Relaxed structures from a DFT study of Te on As's site in InAs (F-43m)

They can include metastable forms and reference structures, such as a clean host or a free molecule. Learned potentials proposed many of the starting structures, and made any amorphous part.

A periodic cell (As26In27Te, charge +1), relaxed in r2SCAN+rVV10:
54
Lattice="9.1235 0 -9.1235 0 9.1235 -9.1235 9.1235 9.1235 0" pbc="T T T"
Te 10.643 10.635 -16.728
As 13.712 13.708 -16.692
As 16.708 16.703 -16.705
As 10.625 7.582 -13.667
As 7.589 10.626 -13.672
As 13.716 10.676 -13.656
As 10.684 13.709 -13.664
As 16.729 13.696 -13.684
As 13.694 16.737 -13.678
In 6.086 6.09 -12.163
In 9.132 9.134 -12.148
In 12.166 12.164 -12.133
As 10.611 4.582 -10.67
As 4.573 10.626 -10.661
As 16.704 10.669 -10.669
As 10.665 16.702 -10.665
As 7.596 7.612 -10.649
As 13.684 7.597 -10.646
As 10.644 10.642 -10.634
As 7.6 13.683 -10.649
As 13.688 13.697 -10.642
In 9.126 6.115 -9.124
In 6.094 9.136 -9.116
In 12.169 9.121 -9.128
In 9.117 12.168 -9.131
In 15.182 12.159 -9.119
In 12.154 15.189 -9.108
As 7.581 4.582 -7.64
As 4.576 7.583 -7.621
As 10.646 7.611 -7.607
As 7.613 10.64 -7.606
As 13.671 10.642 -7.606
As 10.642 13.663 -7.606
In 3.048 3.047 -6.075
In 6.085 6.082 -6.081
In 12.171 6.12 -6.082
In 9.121 9.118 -6.083
In 15.191 9.139 -6.092
In 6.116 12.163 -6.085
In 9.141 15.189 -6.093
In 9.003 3.189 -5.955
In 3.175 9.012 -5.944
As 4.567 4.558 -4.563
As 7.605 7.596 -4.566
As 10.641 10.64 -4.58
In 12.155 9.138 -3.058
In 9.131 12.159 -3.068
In 6.084 3.043 -3.04
In 3.051 6.08 -3.044
In 9.12 6.081 -3.042
In 6.088 9.108 -3.04
In 3.167 3.189 -0.121
In 8.997 9.002 -0.128
In 6.086 6.084 -0.007

A periodic cell (As26In27Te, charge -1), relaxed in r2SCAN+rVV10:
54
Lattice="9.1235 0 -9.1235 0 9.1235 -9.1235 9.1235 9.1235 0" pbc="T T T"
Te 10.687 10.679 -16.676
As 13.7 13.72 -16.695
As 16.74 16.71 -16.72
As 10.628 7.577 -13.662
As 7.608 10.625 -13.685
As 13.71 10.686 -13.669
As 10.688 13.715 -13.676
As 16.735 13.722 -13.679
As 13.702 16.785 -13.678
In 6.081 6.119 -12.172
In 9.135 9.135 -12.155
In 6.086 12.124 -12.151
In 18.229 12.171 -12.178
In 9.12 15.186 -12.151
In 12.182 12.181 -12.13
In 12.139 18.241 -12.136
As 10.6 4.59 -10.661
As 16.702 10.657 -10.663
As 7.598 7.628 -10.648
As 13.696 7.595 -10.638
As 4.56 10.622 -10.639
As 10.661 10.639 -10.641
As 7.611 13.66 -10.634
As 13.703 13.721 -10.645
As 10.65 16.69 -10.638
In 3.037 6.07 -9.095
In 9.122 6.145 -9.119
In 6.098 9.137 -9.107
In 12.184 9.133 -9.119
In 9.138 12.156 -9.12
In 15.192 12.175 -9.132
In 6.099 15.199 -9.124
As 7.58 4.595 -7.638
As 4.593 7.57 -7.614
As 10.65 7.632 -7.594
As 7.615 10.642 -7.59
As 13.698 10.651 -7.6
As 10.663 13.651 -7.589
In 6.112 0.007 -6.109
In 0.025 6.078 -6.1
In 6.092 6.08 -6.057
In 12.187 6.153 -6.063
In 9.131 9.136 -6.06
In 6.123 12.184 -6.078
In 3.073 3.031 -6.035
In 9.02 3.19 -5.972
In 3.18 9.006 -5.945
As 4.583 4.547 -4.529
As 7.614 7.596 -4.544
As 10.648 10.646 -4.538
In 3.046 6.077 -3.03
In 6.072 9.121 -3.05
In 3.142 3.182 -0.095
In 9.023 9.054 -0.137

A periodic cell (As26In27Te, charge -1), relaxed in r2SCAN+rVV10:
54
Lattice="9.1235 0 -9.1235 0 9.1235 -9.1235 9.1235 9.1235 0" pbc="T T T"
Te 10.65 10.636 -16.72
As 13.712 13.711 -16.687
As 16.718 16.709 -16.702
As 10.632 7.582 -13.66
As 7.597 10.633 -13.667
As 13.716 10.677 -13.657
As 10.687 13.711 -13.659
As 16.735 13.711 -13.68
As 13.7 16.752 -13.675
In 6.089 6.104 -12.161
In 6.091 12.168 -12.153
In 9.127 15.204 -12.152
In 9.144 9.142 -12.146
In 12.176 12.171 -12.127
As 10.614 4.587 -10.659
As 16.71 10.679 -10.661
As 10.672 16.707 -10.653
As 7.604 7.624 -10.643
As 13.692 7.597 -10.633
As 4.578 10.631 -10.648
As 10.655 10.645 -10.627
As 7.612 13.676 -10.634
As 13.696 13.71 -10.638
In 3.036 6.071 -9.102
In 9.129 6.128 -9.116
In 6.103 9.142 -9.102
In 12.181 9.13 -9.117
In 9.134 12.169 -9.115
In 15.183 12.171 -9.119
In 6.094 15.206 -9.122
As 7.587 4.588 -7.629
As 4.589 7.581 -7.612
As 10.651 7.621 -7.596
As 7.622 10.646 -7.593
As 13.685 10.651 -7.595
As 10.657 13.669 -7.591
In 6.081 0.017 -6.091
In 3.056 3.045 -6.065
In 0.022 6.073 -6.092
In 6.092 6.083 -6.063
In 12.176 6.129 -6.074
In 9.13 9.13 -6.067
In 6.122 12.172 -6.076
In 9.01 3.195 -5.952
In 3.191 8.999 -5.933
As 7.615 7.597 -4.553
As 10.652 10.649 -4.56
As 4.572 4.557 -4.549
In 9.125 12.171 -3.066
In 3.036 0.014 -3.045
In 3.055 6.083 -3.03
In 6.09 9.119 -3.033
In 3.169 3.195 -0.114
In 8.988 9.001 -0.142

A periodic cell (As63In64Te, charge +1), relaxed in r2SCAN+rVV10:
128
Lattice="-12.1647 0 12.1647 0 12.1647 12.1647 -12.1647 12.1647 0" pbc="T T T"
In -6.089 3.05 3.047
In -9.118 6.077 3.048
In -3.057 6.101 3.045
In -6.069 9.112 3.047
In -0.132 3.185 3.176
In -8.988 12.039 3.18
As -4.561 4.566 4.563
As -7.602 7.605 4.564
As -10.664 10.624 4.587
As -13.708 13.67 4.585
In -9.119 3.049 6.076
In -3.056 3.048 6.097
In -6.083 6.084 6.083
In -0.003 6.101 6.099
In -15.205 9.128 6.082
In -9.12 9.112 6.098
In -3.043 9.123 6.084
In -12.157 12.177 6.105
In -6.066 12.162 6.1
In -9.128 15.206 6.11
As -7.603 4.565 7.604
As -10.653 7.607 7.603
As -4.562 7.603 7.603
As -13.686 10.649 7.603
As -7.601 10.644 7.604
As -16.727 13.681 7.603
As -10.643 13.689 7.622
As -13.686 16.73 7.602
In -6.069 3.048 9.11
In -15.207 6.088 9.123
In -9.121 6.101 9.108
In -3.042 6.084 9.123
In -18.249 9.128 9.126
In -12.166 9.132 9.125
In -6.081 9.123 9.123
In -0.005 9.112 9.11
In -15.204 12.168 9.127
In -9.117 12.162 9.13
In -3.056 12.162 9.109
In -12.171 15.214 9.131
In -6.085 15.209 9.128
In -9.123 18.249 9.13
As -10.668 4.591 10.619
As -13.689 7.61 10.642
As -7.601 7.604 10.643
As -16.729 10.649 10.646
As -10.644 10.647 10.645
As -4.561 10.644 10.643
As -19.747 13.67 10.622
As -13.685 13.687 10.645
As -7.603 13.689 10.644
As -16.728 16.73 10.644
As -10.643 16.729 10.645
As -13.687 19.77 10.643
In -8.991 3.185 12.034
In -0.137 12.034 12.029
In -12.161 6.113 12.17
In -6.066 6.102 12.163
In -15.206 9.132 12.165
In -9.118 9.132 12.159
In -3.055 9.112 12.161
In -18.228 12.177 12.174
In -12.164 12.168 12.166
In -6.089 12.161 12.158
In -15.201 15.214 12.16
In -9.125 15.207 12.166
In -3.066 15.204 12.171
In -12.171 18.242 12.16
In -6.087 18.248 12.165
In -9.133 21.27 12.175
As -13.711 4.591 13.663
As -16.728 7.607 13.677
As -10.644 7.624 13.686
As -19.745 10.624 13.667
As -13.686 10.647 13.686
As -7.603 10.647 13.686
Te -22.812 13.687 13.685
As -16.71 13.688 13.688
As -10.644 13.687 13.686
As -4.58 13.688 13.684
As -13.686 16.728 13.688
As -7.603 16.728 13.684
As -19.741 16.757 13.71
As -16.725 19.772 13.695
As -10.645 19.751 13.687
As -13.71 22.788 13.707
In -9.127 6.114 15.203
In -12.171 9.132 15.213
In -6.083 9.133 15.207
In -15.201 12.161 15.213
In -9.125 12.168 15.206
In -3.063 12.177 15.199
In -18.222 15.205 15.203
In -12.164 15.206 15.206
In -15.201 18.248 15.208
In -12.156 21.27 15.199
As -13.687 7.604 16.729
As -16.727 10.644 16.729
As -10.644 10.647 16.727
As -13.686 13.688 16.727
As -7.604 13.687 16.727
As -16.724 16.733 16.731
As -10.646 16.728 16.727
As -19.764 19.776 16.731
As -13.685 19.772 16.727
As -16.725 22.813 16.727
As -19.739 13.712 16.756
As -22.784 16.758 16.754
In -9.124 9.132 18.247
In -12.173 12.161 18.241
In -6.086 12.167 18.245
In -15.203 15.209 18.246
In -12.166 18.248 18.244
In -18.245 18.254 18.25
As -10.647 13.688 19.749
As -13.688 10.644 19.768
As -16.726 13.696 19.769
As -19.764 16.733 19.771
As -13.688 16.733 19.767
As -22.8 19.772 19.77
As -16.726 19.775 19.769
As -19.768 22.813 19.769
In -9.133 12.177 21.267
In -12.16 15.204 21.264
As -13.711 13.711 22.784
As -16.728 16.732 22.807
As -19.769 19.772 22.811
As -22.788 22.787 22.785

A periodic cell (As26In27Te, charge +1), relaxed in HSE06:
54
Lattice="9.1235 0 -9.1235 0 9.1235 -9.1235 9.1235 9.1235 0" pbc="T T T"
Te 10.643 10.635 -16.728
As 13.712 13.708 -16.692
As 16.708 16.703 -16.705
As 10.625 7.582 -13.667
As 7.589 10.626 -13.672
As 13.716 10.676 -13.656
As 10.684 13.709 -13.664
As 16.729 13.696 -13.684
As 13.694 16.737 -13.678
In 6.086 6.09 -12.163
In 9.132 9.134 -12.148
In 12.166 12.164 -12.133
As 10.611 4.582 -10.67
As 4.573 10.626 -10.661
As 16.704 10.669 -10.669
As 10.665 16.702 -10.665
As 7.596 7.612 -10.649
As 13.684 7.597 -10.646
As 10.644 10.642 -10.634
As 7.6 13.683 -10.649
As 13.688 13.697 -10.642
In 9.126 6.115 -9.124
In 6.094 9.136 -9.116
In 12.169 9.121 -9.128
In 9.117 12.168 -9.131
In 15.182 12.159 -9.119
In 12.154 15.189 -9.108
As 7.581 4.582 -7.64
As 4.576 7.583 -7.621
As 10.646 7.611 -7.607
As 7.613 10.64 -7.606
As 13.671 10.642 -7.606
As 10.642 13.663 -7.606
In 3.048 3.047 -6.075
In 6.085 6.082 -6.081
In 12.171 6.12 -6.082
In 9.121 9.118 -6.083
In 15.191 9.139 -6.092
In 6.116 12.163 -6.085
In 9.141 15.189 -6.093
In 9.003 3.189 -5.955
In 3.175 9.012 -5.944
As 4.567 4.558 -4.563
As 7.605 7.596 -4.566
As 10.641 10.64 -4.58
In 12.155 9.138 -3.058
In 9.131 12.159 -3.068
In 6.084 3.043 -3.04
In 3.051 6.08 -3.044
In 9.12 6.081 -3.042
In 6.088 9.108 -3.04
In 3.167 3.189 -0.121
In 8.997 9.002 -0.128
In 6.086 6.084 -0.007

A periodic cell (As26In27Te, net moment 1 μB), relaxed in HSE06:
54
Lattice="9.1235 0 -9.1235 0 9.1235 -9.1235 9.1235 9.1235 0" pbc="T T T"
Te 10.643 10.635 -16.728
As 13.712 13.708 -16.692
As 16.708 16.703 -16.705
As 10.625 7.582 -13.667
As 7.589 10.626 -13.672
As 13.716 10.676 -13.656
As 10.684 13.709 -13.664
As 16.729 13.696 -13.684
As 13.694 16.737 -13.678
In 6.086 6.09 -12.163
In 9.132 9.134 -12.148
In 12.166 12.164 -12.133
As 10.611 4.582 -10.67
As 4.573 10.626 -10.661
As 16.704 10.669 -10.669
As 10.665 16.702 -10.665
As 7.596 7.612 -10.649
As 13.684 7.597 -10.646
As 10.644 10.642 -10.634
As 7.6 13.683 -10.649
As 13.688 13.697 -10.642
In 9.126 6.115 -9.124
In 6.094 9.136 -9.116
In 12.169 9.121 -9.128
In 9.117 12.168 -9.131
In 15.182 12.159 -9.119
In 12.154 15.189 -9.108
As 7.581 4.582 -7.64
As 4.576 7.583 -7.621
As 10.646 7.611 -7.607
As 7.613 10.64 -7.606
As 13.671 10.642 -7.606
As 10.642 13.663 -7.606
In 3.048 3.047 -6.075
In 6.085 6.082 -6.081
In 12.171 6.12 -6.082
In 9.121 9.118 -6.083
In 15.191 9.139 -6.092
In 6.116 12.163 -6.085
In 9.141 15.189 -6.093
In 9.003 3.189 -5.955
In 3.175 9.012 -5.944
As 4.567 4.558 -4.563
As 7.605 7.596 -4.566
As 10.641 10.64 -4.58
In 12.155 9.138 -3.058
In 9.131 12.159 -3.068
In 6.084 3.043 -3.04
In 3.051 6.08 -3.044
In 9.12 6.081 -3.042
In 6.088 9.108 -3.04
In 3.167 3.189 -0.121
In 8.997 9.002 -0.128
In 6.086 6.084 -0.007

A periodic cell (As26In27Te, charge +1), relaxed in DD-RSH-CAM:
54
Lattice="9.1235 0 -9.1235 0 9.1235 -9.1235 9.1235 9.1235 0" pbc="T T T"
Te 10.643 10.635 -16.728
As 13.712 13.708 -16.692
As 16.708 16.703 -16.705
As 10.625 7.582 -13.667
As 7.589 10.626 -13.672
As 13.716 10.676 -13.656
As 10.684 13.709 -13.664
As 16.729 13.696 -13.684
As 13.694 16.737 -13.678
In 6.086 6.09 -12.163
In 9.132 9.134 -12.148
In 12.166 12.164 -12.133
As 10.611 4.582 -10.67
As 4.573 10.626 -10.661
As 16.704 10.669 -10.669
As 10.665 16.702 -10.665
As 7.596 7.612 -10.649
As 13.684 7.597 -10.646
As 10.644 10.642 -10.634
As 7.6 13.683 -10.649
As 13.688 13.697 -10.642
In 9.126 6.115 -9.124
In 6.094 9.136 -9.116
In 12.169 9.121 -9.128
In 9.117 12.168 -9.131
In 15.182 12.159 -9.119
In 12.154 15.189 -9.108
As 7.581 4.582 -7.64
As 4.576 7.583 -7.621
As 10.646 7.611 -7.607
As 7.613 10.64 -7.606
As 13.671 10.642 -7.606
As 10.642 13.663 -7.606
In 3.048 3.047 -6.075
In 6.085 6.082 -6.081
In 12.171 6.12 -6.082
In 9.121 9.118 -6.083
In 15.191 9.139 -6.092
In 6.116 12.163 -6.085
In 9.141 15.189 -6.093
In 9.003 3.189 -5.955
In 3.175 9.012 -5.944
As 4.567 4.558 -4.563
As 7.605 7.596 -4.566
As 10.641 10.64 -4.58
In 12.155 9.138 -3.058
In 9.131 12.159 -3.068
In 6.084 3.043 -3.04
In 3.051 6.08 -3.044
In 9.12 6.081 -3.042
In 6.088 9.108 -3.04
In 3.167 3.189 -0.121
In 8.997 9.002 -0.128
In 6.086 6.084 -0.007

A periodic cell (As26In27Te, net moment 1 μB), relaxed in DD-RSH-CAM:
54
Lattice="9.1235 0 -9.1235 0 9.1235 -9.1235 9.1235 9.1235 0" pbc="T T T"
Te 10.643 10.635 -16.728
As 13.712 13.708 -16.692
As 16.708 16.703 -16.705
As 10.625 7.582 -13.667
As 7.589 10.626 -13.672
As 13.716 10.676 -13.656
As 10.684 13.709 -13.664
As 16.729 13.696 -13.684
As 13.694 16.737 -13.678
In 6.086 6.09 -12.163
In 9.132 9.134 -12.148
In 12.166 12.164 -12.133
As 10.611 4.582 -10.67
As 4.573 10.626 -10.661
As 16.704 10.669 -10.669
As 10.665 16.702 -10.665
As 7.596 7.612 -10.649
As 13.684 7.597 -10.646
As 10.644 10.642 -10.634
As 7.6 13.683 -10.649
As 13.688 13.697 -10.642
In 9.126 6.115 -9.124
In 6.094 9.136 -9.116
In 12.169 9.121 -9.128
In 9.117 12.168 -9.131
In 15.182 12.159 -9.119
In 12.154 15.189 -9.108
As 7.581 4.582 -7.64
As 4.576 7.583 -7.621
As 10.646 7.611 -7.607
As 7.613 10.64 -7.606
As 13.671 10.642 -7.606
As 10.642 13.663 -7.606
In 3.048 3.047 -6.075
In 6.085 6.082 -6.081
In 12.171 6.12 -6.082
In 9.121 9.118 -6.083
In 15.191 9.139 -6.092
In 6.116 12.163 -6.085
In 9.141 15.189 -6.093
In 9.003 3.189 -5.955
In 3.175 9.012 -5.944
As 4.567 4.558 -4.563
As 7.605 7.596 -4.566
As 10.641 10.64 -4.58
In 12.155 9.138 -3.058
In 9.131 12.159 -3.068
In 6.084 3.043 -3.04
In 3.051 6.08 -3.044
In 9.12 6.081 -3.042
In 6.088 9.108 -3.04
In 3.167 3.189 -0.121
In 8.997 9.002 -0.128
In 6.086 6.084 -0.007
